Relaxed structures: TaAs

In TaAs, one Ta atom in 18 was replaced by Ca, Ag or Sb. All runs used one cell of 36 atoms, in which the atoms and the lattice relaxed.

Ca substituting for Ta in TaAs (I41md), 1 in 18, relaxed in r2SCAN (our DFT code):
{"group": "Imm2", "cell": {"a": 10.358, "b": 10.425, "c": 11.773}, "sites": [["As", "2a", 0, 0, 0.9158], ["As", "2b", 0, 0.5, 0.166], ["As", "4c", 0.1629, 0, 0.6623], ["As", "4c", 0.1683, 0.5, 0.4148], ["As", "4d", 0, 0.1716, 0.1649], ["As", "4d", 0, 0.3325, 0.9156], ["As", "8e", 0.169, 0.3363, 0.6675], ["As", "8e", 0.1727, 0.1737, 0.4183], ["Ca", "2a", 0, 0, 0.3362], ["Ta", "2b", 0, 0.5, 0.5823], ["Ta", "4c", 0.1662, 0.5, 0.8356], ["Ta", "4c", 0.1672, 0, 0.0811], ["Ta", "4d", 0, 0.1754, 0.5846], ["Ta", "4d", 0, 0.3355, 0.3335], ["Ta", "8e", 0.1646, 0.1649, 0.8316], ["Ta", "8e", 0.1652, 0.3328, 0.0836]]}

Ca substituting for Ta in TaAs (I41md), 1 in 18, relaxed in PBEsol (our DFT code):
{"group": "Imm2", "cell": {"a": 10.308, "b": 10.379, "c": 11.642}, "sites": [["As", "2a", 0, 0, 0.9152], ["As", "2b", 0, 0.5, 0.1658], ["As", "4c", 0.1631, 0, 0.6619], ["As", "4c", 0.1682, 0.5, 0.4147], ["As", "4d", 0, 0.1708, 0.1652], ["As", "4d", 0, 0.3324, 0.9153], ["As", "8e", 0.169, 0.3362, 0.6671], ["As", "8e", 0.1721, 0.1735, 0.4176], ["Ca", "2a", 0, 0, 0.3374], ["Ta", "2b", 0, 0.5, 0.5827], ["Ta", "4c", 0.1662, 0.5, 0.8358], ["Ta", "4c", 0.1666, 0, 0.0815], ["Ta", "4d", 0, 0.1745, 0.5848], ["Ta", "4d", 0, 0.3355, 0.3336], ["Ta", "8e", 0.1647, 0.165, 0.8318], ["Ta", "8e", 0.1652, 0.3327, 0.0839]]}

Ca substituting for Ta in TaAs (I41md), 1 in 18, relaxed in optPBE-vdW (VASP):
{"group": "Imm2", "cell": {"a": 10.472, "b": 10.544, "c": 11.859}, "sites": [["As", "2a", 0, 0, 0.9155], ["As", "2b", 0, 0.5, 0.166], ["As", "4c", 0.163, 0, 0.6621], ["As", "4c", 0.1682, 0.5, 0.4147], ["As", "4d", 0, 0.1711, 0.1651], ["As", "4d", 0, 0.3325, 0.9154], ["As", "8e", 0.169, 0.3362, 0.6673], ["As", "8e", 0.1725, 0.1736, 0.418], ["Ca", "2a", 0, 0, 0.337], ["Ta", "2b", 0, 0.5, 0.5824], ["Ta", "4c", 0.1663, 0.5, 0.8357], ["Ta", "4c", 0.1669, 0, 0.0813], ["Ta", "4d", 0, 0.1751, 0.5847], ["Ta", "4d", 0, 0.3355, 0.3336], ["Ta", "8e", 0.1646, 0.1649, 0.8316], ["Ta", "8e", 0.1651, 0.3327, 0.0838]]}

Ag substituting for Ta in TaAs (I41md), 1 in 18, relaxed in r2SCAN (our DFT code):
{"group": "Imm2", "cell": {"a": 10.339, "b": 10.396, "c": 11.73}, "sites": [["Ag", "2a", 0, 0, 0.3436], ["As", "2a", 0, 0, 0.9149], ["As", "2b", 0, 0.5, 0.1662], ["As", "4c", 0.1635, 0, 0.6616], ["As", "4c", 0.1692, 0.5, 0.4155], ["As", "4d", 0, 0.1701, 0.1679], ["As", "4d", 0, 0.3335, 0.9156], ["As", "8e", 0.1689, 0.3361, 0.6664], ["As", "8e", 0.1721, 0.1734, 0.4173], ["Ta", "2b", 0, 0.5, 0.5822], ["Ta", "4c", 0.1646, 0, 0.0825], ["Ta", "4c", 0.1664, 0.5, 0.8348], ["Ta", "4d", 0, 0.1743, 0.5812], ["Ta", "4d", 0, 0.3366, 0.3339], ["Ta", "8e", 0.165, 0.1654, 0.8312], ["Ta", "8e", 0.1651, 0.3326, 0.084]]}

Ag substituting for Ta in TaAs (I41md), 1 in 18, relaxed in PBEsol (our DFT code):
{"group": "Imm2", "cell": {"a": 10.294, "b": 10.356, "c": 11.59}, "sites": [["Ag", "2a", 0, 0, 0.3465], ["As", "2a", 0, 0, 0.9147], ["As", "2b", 0, 0.5, 0.1653], ["As", "4c", 0.1637, 0, 0.6614], ["As", "4c", 0.1695, 0.5, 0.4154], ["As", "4d", 0, 0.1692, 0.1688], ["As", "4d", 0, 0.3332, 0.9154], ["As", "8e", 0.1685, 0.3359, 0.6658], ["As", "8e", 0.1714, 0.1735, 0.4164], ["Ta", "2b", 0, 0.5, 0.5823], ["Ta", "4c", 0.1646, 0, 0.0832], ["Ta", "4c", 0.1661, 0.5, 0.8349], ["Ta", "4d", 0, 0.1729, 0.5811], ["Ta", "4d", 0, 0.3372, 0.334], ["Ta", "8e", 0.1648, 0.1655, 0.8313], ["Ta", "8e", 0.1653, 0.3324, 0.0844]]}

Ag substituting for Ta in TaAs (I41md), 1 in 18, relaxed in optPBE-vdW (VASP):
{"group": "Imm2", "cell": {"a": 10.457, "b": 10.519, "c": 11.816}, "sites": [["Ag", "2a", 0, 0, 0.346], ["As", "2a", 0, 0, 0.9147], ["As", "2b", 0, 0.5, 0.1659], ["As", "4c", 0.1635, 0, 0.6612], ["As", "4c", 0.1695, 0.5, 0.4152], ["As", "4d", 0, 0.1697, 0.1683], ["As", "4d", 0, 0.3332, 0.9156], ["As", "8e", 0.1687, 0.3361, 0.6661], ["As", "8e", 0.1721, 0.1736, 0.417], ["Ta", "2b", 0, 0.5, 0.582], ["Ta", "4c", 0.1645, 0, 0.0828], ["Ta", "4c", 0.1661, 0.5, 0.8349], ["Ta", "4d", 0, 0.174, 0.5811], ["Ta", "4d", 0, 0.3367, 0.334], ["Ta", "8e", 0.1648, 0.1653, 0.831], ["Ta", "8e", 0.165, 0.3324, 0.0843]]}

Sb substituting for Ta in TaAs (I41md), 1 in 18, relaxed in r2SCAN (our DFT code):
{"group": "Imm2", "cell": {"a": 10.351, "b": 10.439, "c": 11.789}, "sites": [["As", "2a", 0, 0, 0.9164], ["As", "2b", 0, 0.5, 0.1637], ["As", "4c", 0.165, 0, 0.6623], ["As", "4c", 0.1695, 0.5, 0.4137], ["As", "4d", 0, 0.1689, 0.1675], ["As", "4d", 0, 0.3329, 0.9153], ["As", "8e", 0.1673, 0.3361, 0.6659], ["As", "8e", 0.1761, 0.1802, 0.4179], ["Sb", "2a", 0, 0, 0.3609], ["Ta", "2b", 0, 0.5, 0.5805], ["Ta", "4c", 0.1655, 0.5, 0.8339], ["Ta", "4c", 0.1684, 0, 0.081], ["Ta", "4d", 0, 0.1708, 0.5819], ["Ta", "4d", 0, 0.3385, 0.3318], ["Ta", "8e", 0.162, 0.164, 0.8302], ["Ta", "8e", 0.1651, 0.3318, 0.084]]}

Sb substituting for Ta in TaAs (I41md), 1 in 18, relaxed in PBEsol (our DFT code):
{"group": "Imm2", "cell": {"a": 10.319, "b": 10.392, "c": 11.648}, "sites": [["As", "2a", 0, 0, 0.9161], ["As", "2b", 0, 0.5, 0.1632], ["As", "4c", 0.1649, 0, 0.6615], ["As", "4c", 0.1695, 0.5, 0.4132], ["As", "4d", 0, 0.1675, 0.1676], ["As", "4d", 0, 0.3326, 0.9153], ["As", "8e", 0.1673, 0.3363, 0.6659], ["As", "8e", 0.1756, 0.1803, 0.4176], ["Sb", "2a", 0, 0, 0.3601], ["Ta", "2b", 0, 0.5, 0.5805], ["Ta", "4c", 0.1655, 0.5, 0.8348], ["Ta", "4c", 0.1682, 0, 0.0809], ["Ta", "4d", 0, 0.1713, 0.5821], ["Ta", "4d", 0, 0.3383, 0.3321], ["Ta", "8e", 0.1619, 0.164, 0.8304], ["Ta", "8e", 0.1651, 0.3315, 0.0845]]}

Sb substituting for Ta in TaAs (I41md), 1 in 18, relaxed in optPBE-vdW (VASP):
{"group": "Imm2", "cell": {"a": 10.49, "b": 10.557, "c": 11.866}, "sites": [["As", "2a", 0, 0, 0.9162], ["As", "2b", 0, 0.5, 0.1636], ["As", "4c", 0.1649, 0, 0.6615], ["As", "4c", 0.1692, 0.5, 0.4131], ["As", "4d", 0, 0.168, 0.1673], ["As", "4d", 0, 0.3327, 0.9154], ["As", "8e", 0.1675, 0.3365, 0.666], ["As", "8e", 0.1764, 0.1803, 0.418], ["Sb", "2a", 0, 0, 0.3615], ["Ta", "2b", 0, 0.5, 0.5804], ["Ta", "4c", 0.1654, 0.5, 0.8346], ["Ta", "4c", 0.1683, 0, 0.0804], ["Ta", "4d", 0, 0.1716, 0.5822], ["Ta", "4d", 0, 0.338, 0.332], ["Ta", "8e", 0.1618, 0.1638, 0.8302], ["Ta", "8e", 0.1648, 0.3315, 0.0844]]}

Sb substituting for Ta in TaAs (I41md), 1 in 18, relaxed in HSE06 (our DFT code):
{"group": "Imm2", "cell": {"a": 10.331, "b": 10.418, "c": 11.708}, "sites": [["As", "2a", 0, 0, 0.9166], ["As", "2b", 0, 0.5, 0.1633], ["As", "4c", 0.1649, 0, 0.662], ["As", "4c", 0.1696, 0.5, 0.4135], ["As", "4d", 0, 0.1684, 0.1678], ["As", "4d", 0, 0.3329, 0.9154], ["As", "8e", 0.1671, 0.3361, 0.6659], ["As", "8e", 0.1759, 0.18, 0.4177], ["Sb", "2a", 0, 0, 0.3594], ["Ta", "2b", 0, 0.5, 0.5805], ["Ta", "4c", 0.166, 0.5, 0.8342], ["Ta", "4c", 0.1686, 0, 0.0813], ["Ta", "4d", 0, 0.1709, 0.582], ["Ta", "4d", 0, 0.3381, 0.3319], ["Ta", "8e", 0.1621, 0.1641, 0.8305], ["Ta", "8e", 0.1652, 0.3315, 0.0842]]}
